Relaxed structures: CdSiN2

Hydrostatic pressure was applied to CdSiN2. The atoms and the lattice relaxed at each pressure.

CdSiN2 (R3m), at 4 GPa, relaxed in PBE (VASP):
{"group": "R3m", "cell": {"a": 3.133, "c": 17.219}, "sites": [["Cd", "3a", 0, 0, 0.5039], ["N", "3a", 0, 0, 0.1019], ["N", "3a", 0, 0, 0.6368], ["Si", "3a", 0, 0, 0.0074]]}

CdSiN2 (R3m), at 8 GPa, relaxed in PBE (VASP):
{"group": "R3m", "cell": {"a": 3.101, "c": 17.139}, "sites": [["Cd", "3a", 0, 0, 0.5046], ["N", "3a", 0, 0, 0.1018], ["N", "3a", 0, 0, 0.6365], ["Si", "3a", 0, 0, 0.0072]]}

CdSiN2 (R3m), at 16 GPa, relaxed in PBE (VASP):
{"group": "R3m", "cell": {"a": 3.047, "c": 17.008}, "sites": [["Cd", "3a", 0, 0, 0.4944], ["N", "3a", 0, 0, 0.3639], ["N", "3a", 0, 0, 0.8985], ["Si", "3a", 0, 0, 0.9932]]}
